Relaxed structures: GeSi5

The amount of B in GeSi5 was varied, by putting it in place of one Si atom (site 5 of 5) in cells of 24 and 12 atoms. In each cell the atoms and the lattice relaxed.

GeSi5 (P2/m), relaxed in PBEsol (VASP):
{"group": "P2/m", "cell": {"a": 5.461, "b": 3.87, "c": 11.616, "beta": 90.02}, "sites": [["Ge", "2m", 0.1276, 0, 0.5864], ["Si", "2m", 0.126, 0, 0.9179], ["Si", "2m", 0.1267, 0, 0.2459], ["Si", "2n", 0.3734, 0.5, 0.2478], ["Si", "2n", 0.3741, 0.5, 0.9173], ["Si", "2n", 0.3828, 0.5, 0.5848]]}

B substituting for Si (site 5 of 5) in GeSi5 (P2/m), 5% B, relaxed in PBEsol (VASP):
24
Lattice="-5.3909 3.8097 0 5.3909 3.8097 0 0 -3.8097 -11.4825" pbc="T T T"
Si -0.572 0 -10.805
Si -2.023 -1.879 -10.623
Si 4.702 0 -10.553
Si -2.023 1.879 -10.623
Si 0.664 0 -8.788
Si -3.347 1.907 -8.678
Si 2.044 1.903 -8.678
Si 0.679 3.81 -8.65
Ge -0.656 0 -6.797
Si -2.071 1.906 -6.716
Si 3.32 1.904 -6.716
Ge -0.652 3.81 -6.671
Ge 0.677 0 -4.761
Si -3.294 1.903 -4.726
Si 2.097 1.906 -4.726
Ge 0.663 3.81 -4.616
Si -0.693 0 -2.808
Si -2.021 1.932 -2.757
Si 3.369 1.878 -2.757
Si -0.579 3.81 -2.553
Si 1.859 2.111 -0.949
Si -4.67 3.81 -0.944
B 0.67 3.81 -0.945
Si 1.859 5.508 -0.949

B substituting for Si (site 5 of 5) in GeSi5 (P2/m), 10% B, relaxed in PBEsol (VASP):
12
Lattice="0 -3.7526 0 -5.3622 0 0.0019 0.0039 0 -11.295" pbc="T T T"
Si -0.584 0 -10.649
Si -2 -1.876 -10.529
Si -3.309 -1.876 -8.584
Si -4.696 0 -8.637
Si -2.057 -1.876 -6.61
Ge -0.625 0 -6.629
Si -3.249 -1.876 -4.605
Ge -4.71 0 -4.551
Si -2.006 -1.876 -2.625
Si -0.587 0 -2.488
Si -3.677 -1.876 -0.929
B -4.649 0 -0.924
